Relaxed structures: InTe

Films of InTe with (101) faces were cut to different thicknesses. Each has the bulk's composition, and bare surfaces. The in-plane lattice was held at the bulk's, and all atoms relaxed.

The (101) surface of InTe (I4/mcm), 5.4 Å film, relaxed in PBEsol (VASP):
8
Lattice="6.864 0.0089 0 -1.8227 6.6175 0 0 0 16.3595" pbc="T T F"
Te 3.998 3.468 6.423
Te 1 1.004 6.765
In 1.223 5.194 7.246
In 5.737 2.172 8.197
In 4.8 5.505 8.163
In 2.449 2.474 9.114
Te 4.495 0.046 9.594
Te -0.326 4.199 9.936

The (101) surface of InTe (I4/mcm), 8.1 Å film, relaxed in PBEsol (VASP):
12
Lattice="6.864 0.0089 0 -1.8227 6.6175 0 0 0 19.0544" pbc="T T F"
Te 4.256 3.961 6.41
In 0.481 4.55 6.872
Te 1.166 1.019 7.191
In 5.307 1.651 7.2
Te 2.426 6.599 9.181
In 2.777 3.172 9.527
In -1.646 6.371 9.527
Te -0.691 3.739 9.873
Te 1.132 1.045 11.863
In 0.636 5.205 11.855
In 4.717 1.327 12.182
Te 3.143 4.808 12.644

The (101) surface of InTe (I4/mcm), 10.8 Å film, relaxed in PBEsol (VASP):
16
Lattice="6.864 0.0089 0 -1.8227 6.6175 0 0 0 21.7492" pbc="T T F"
Te 4.237 3.917 6.376
In 0.421 4.584 6.931
Te 1.189 1.048 7.171
In 5.312 1.611 7.2
Te 4.229 0.057 9.244
In 2.745 3.285 9.28
In -1.645 6.418 9.519
Te -0.733 3.778 9.921
Te 1.2 1.097 11.828
In 0.29 5.075 12.23
In 4.586 1.599 12.469
Te 3.102 4.827 12.505
In 2.019 3.273 14.549
Te -0.721 3.827 14.578
In 0.046 0.291 14.818
Te 3.095 0.967 15.374
